Relaxed structures: NbMoSSe3

One point defect at a time was put into NbMoSSe3: S vacancy; Mo-on-Se antisite (site 3 of 3). The perfect cell has 24 atoms. Its lattice was held, and the atoms relaxed.

NbMoSSe3 (P3m1), relaxed in rev-vdW-DF2 (VASP):
{"group": "P3m1", "cell": {"a": 3.345, "c": 12.702}, "sites": [["Mo", "1a", 0, 0, 0.7468], ["Nb", "1c", "2/3", "1/3", 0.2587], ["S", "1a", 0, 0, 0.3794], ["Se", "1a", 0, 0, 0.1215], ["Se", "1c", "2/3", "1/3", 0.6161], ["Se", "1c", "2/3", "1/3", 0.8775]]}

A neutral S vacancy in NbMoSSe3 (P3m1), 24-atom cell, relaxed in rev-vdW-DF2 (VASP):
{"group": "P3m1", "cell": {"a": 6.69, "c": 12.702}, "sites": [["Mo", "1c", "2/3", "1/3", 0.2526], ["Mo", "3d", 0.1667, 0.3333, 0.2522], ["Nb", "1a", 0, 0, 0.7471], ["Nb", "3d", 0.0323, 0.5162, 0.7447], ["S", "3d", 0.1642, 0.3284, 0.6203], ["Se", "1a", 0, 0, 0.1219], ["Se", "1a", 0, 0, 0.3831], ["Se", "1c", "2/3", "1/3", 0.8542], ["Se", "3d", 0.1674, 0.3348, 0.8856], ["Se", "3d", 0.5, 0, 0.3832], ["Se", "3d", 0.5005, 0.001, 0.1217]]}

A neutral Mo-on-Se antisite (site 3 of 3) in NbMoSSe3 (P3m1), 24-atom cell, relaxed in rev-vdW-DF2 (VASP):
24
Lattice="3.3451 -5.7939 0 -6.6902 0 0 0 0 -12.7021" pbc="T T T"
Mo 0.442 -4.932 -11.343
Se -1.477 -3.065 -11.265
Se -4.877 -2.787 -11.212
Se -0.096 -0.057 -11.18
Nb -1.579 -4.948 -9.427
Nb 0.096 -1.959 -9.428
Nb -3.201 -1.916 -9.433
Nb 1.777 -4.855 -9.241
S -1.583 -2.991 -7.932
S -4.879 -2.854 -7.861
S -6.551 -0.13 -7.816
S -3.27 -0.076 -7.811
Se -1.84 -4.845 -4.844
Se 1.516 -4.84 -4.832
Se -3.496 -1.957 -4.844
Se -0.151 -1.946 -4.838
Mo -1.821 -2.916 -3.174
Mo 1.519 -2.909 -3.167
Mo -3.513 -0.022 -3.192
Mo -0.162 -0.019 -3.167
Se -1.827 -4.855 -1.521
Se 1.471 -4.85 -1.501
Se -3.488 -1.938 -1.515
Se -0.15 -1.946 -1.516
